Relaxed structures: Ca2GaSb

In Ca2GaSb, every Ga atom was replaced by Al, Cd, In or Sn. Each began in the structure of Ca2GaSb, and the atoms and the lattice relaxed within its symmetry.

Ca2CdSb (Amm2), held on the lattice of Ca2GaSb, relaxed in PBEsol (VASP):
{"group": "Amm2", "cell": {"a": 4.187, "b": 4.577, "c": 11.266}, "sites": [["Ca", "2a", 0, 0, 0.8623], ["Ca", "2b", 0.5, 0, 0.1383], ["Cd", "2b", 0.5, 0, 0.413], ["Sb", "2a", 0, 0, 0.5864]]}
